Computed properties of TaVCSn (Pmm2)

This crystal was built from GeSiCSn (Pmm2; itself made from SiC by substitution) by replacing Si by V, then replacing Ge by Ta.

How was it computed?
The geometry is from PBE (our DFT code, 420 eV cutoff) under symmetry constraints. Single-point runs followed with LAK (VASP). Values from the machine-learned potential PET-MAD-S 1.6 follow a separate relaxation.

Computing times, on virtual CPUs of a shared Intel Xeon (Granite Rapids) server
Method | k-points | One run
PBE (our DFT code) | 10×11×6 | 49 s on 1 CPU
LAK (VASP) | 10×11×6 | not given
PET-MAD-S 1.6 | n/a | under 1 s on 1 CPU
One run is the wall time to compute the 4-atom cell from scratch, at fixed geometry with those k-points, plus any analysis of its bands, orbitals and charges, which differs between methods.

The cell's proportions changed by 51% as it relaxed. A machine-learned potential finds that this structure, once disturbed, distorts and gains at least 406 meV per atom. The density of states is a broadened average over interpolated bands, and can be 20% or more from the value at the Fermi level itself. The formation energy's elemental references include diamond-cubic C.

What does the calculation predict?
Formation energy (eV/atom): PBE gives 0.741, PET-MAD-S 1.6 gives 0.780
Volume per atom (Å³): PBE gives 17.48, PET-MAD-S 1.6 gives 17.35
Density of states at E_F (states/eV per atom): PBE gives 0.57, LAK gives 0.50
Highest phonon at Γ (cm⁻¹): PBE gives 693, PET-MAD-S 1.6 gives 699

It has no band gap in PBE, and the states at the Fermi level are mainly V d and Ta d.

What is known of its stability?
At 0 K, PBE finds it unstable, with imaginary vibration at the zone centre (down to 29i cm⁻¹). In PBE it is unstable against its elements.

Where are the atoms?
data_TaVCSn
_symmetry_space_group_name_H-M 'Pmm2'
_symmetry_Int_Tables_number 25
_cell_length_a 3.004
_cell_length_b 3.112
_cell_length_c 7.477
_cell_angle_alpha 90
_cell_angle_beta 90
_cell_angle_gamma 90
loop_
_atom_site_label
_atom_site_fract_x
_atom_site_fract_y
_atom_site_fract_z
C1 0.5 0.5 0.4743
V1 0 0.5 0.3189
Ta1 0 0 0.0202
Sn1 0.5 0 0.6865